Relaxed structures: WRu2Al

In WRu2Al, every W atom was replaced by Ti or Mo. Each began in the structure of WRu2Al, and the atoms and the lattice relaxed within its symmetry.

MoRu2Al (Fm-3m), relaxed in PBEsol (VASP):
{"group": "Fm-3m", "cell": {"a": 6.055}, "sites": [["Al", "4a", 0, 0, 0], ["Mo", "4b", 0, 0, 0.5], ["Ru", "8c", 0.25, 0.25, 0.25]]}

TiRu2Al (Fm-3m), held on the lattice of WRu2Al, relaxed in PBEsol (VASP):
{"group": "Fm-3m", "cell": {"a": 6.071}, "sites": [["Al", "4a", 0, 0, 0], ["Ru", "8c", 0.25, 0.25, 0.25], ["Ti", "4b", 0, 0, 0.5]]}

TiRu2Al (Fm-3m), held on the lattice of WRu2Al, relaxed in LDA (Quantum ESPRESSO):
{"group": "Fm-3m", "cell": {"a": 6.031}, "sites": [["Al", "4a", 0, 0, 0], ["Ru", "8c", 0.25, 0.25, 0.25], ["Ti", "4b", 0, 0, 0.5]]}
